Relaxed structures: W2S3Se

One point defect at a time was put into W2S3Se: Se vacancy; H interstitial. The perfect cell has 24 atoms. Its lattice was held, and the atoms relaxed.

A neutral Se vacancy in W2S3Se (P3m1), 24-atom cell, relaxed in r2SCAN+D3(BJ) (VASP):
{"group": "P3m1", "cell": {"a": 6.4, "c": 12.563}, "sites": [["S", "1a", 0, 0, 0.8836], ["S", "1c", "2/3", "1/3", 0.1247], ["S", "1c", "2/3", "1/3", 0.3716], ["S", "3d", 0.0066, 0.5033, 0.8769], ["S", "3d", 0.1663, 0.3327, 0.3716], ["S", "3d", 0.1668, 0.3336, 0.1247], ["Se", "3d", 0.5006, 0.0013, 0.6206], ["W", "1a", 0, 0, 0.2479], ["W", "1c", "2/3", "1/3", 0.7563], ["W", "3d", 0, 0.5, 0.2483], ["W", "3d", 0.1595, 0.3189, 0.7567]]}

A neutral Se vacancy in W2S3Se (P3m1), 24-atom cell, relaxed in rev-vdW-DF2 (VASP):
{"group": "P3m1", "cell": {"a": 6.404, "c": 12.573}, "sites": [["S", "1a", 0, 0, 0.8853], ["S", "1c", "2/3", "1/3", 0.1235], ["S", "1c", "2/3", "1/3", 0.3727], ["S", "3d", 0.0069, 0.5034, 0.878], ["S", "3d", 0.1663, 0.3327, 0.3727], ["S", "3d", 0.1668, 0.3337, 0.1235], ["Se", "3d", 0.5006, 0.0012, 0.6192], ["W", "1a", 0, 0, 0.2479], ["W", "1c", "2/3", "1/3", 0.7565], ["W", "3d", 0.0001, 0.5, 0.2482], ["W", "3d", 0.1592, 0.3183, 0.7567]]}

A neutral H interstitial in W2S3Se (P3m1), 24-atom cell, spin-polarized, relaxed in r2SCAN+D3(BJ) (VASP):
{"group": "P3m1", "cell": {"a": 6.4, "c": 12.563}, "sites": [["H", "1c", "2/3", "1/3", 0.7483], ["S", "1a", 0, 0, 0.1186], ["S", "1a", 0, 0, 0.3659], ["S", "1b", "1/3", "2/3", 0.8812], ["S", "3d", 0, 0.5, 0.1188], ["S", "3d", 0.3307, 0.1653, 0.8748], ["S", "3d", 0.5001, 0.0001, 0.3657], ["Se", "1b", "1/3", "2/3", 0.6081], ["Se", "3d", 0.3314, 0.1657, 0.6142], ["W", "1a", 0, 0, 0.7516], ["W", "1b", "1/3", "2/3", 0.2423], ["W", "3d", 0.0155, 0.5077, 0.752], ["W", "3d", 0.3332, 0.1666, 0.2422]]}

A neutral H interstitial in W2S3Se (P3m1), 24-atom cell, spin-polarized, relaxed in rev-vdW-DF2 (VASP):
{"group": "P3m1", "cell": {"a": 6.404, "c": 12.573}, "sites": [["H", "1c", "2/3", "1/3", 0.7485], ["S", "1a", 0, 0, 0.1173], ["S", "1a", 0, 0, 0.367], ["S", "1b", "1/3", "2/3", 0.8838], ["S", "3d", 0.3309, 0.1654, 0.8761], ["S", "3d", 0.5, 0, 0.1175], ["S", "3d", 0.5001, 0.0002, 0.3667], ["Se", "1b", "1/3", "2/3", 0.6057], ["Se", "3d", 0.3318, 0.1659, 0.6129], ["W", "1a", 0, 0, 0.7518], ["W", "1b", "1/3", "2/3", 0.2422], ["W", "3d", 0.0167, 0.5084, 0.7523], ["W", "3d", 0.3332, 0.1666, 0.2421]]}
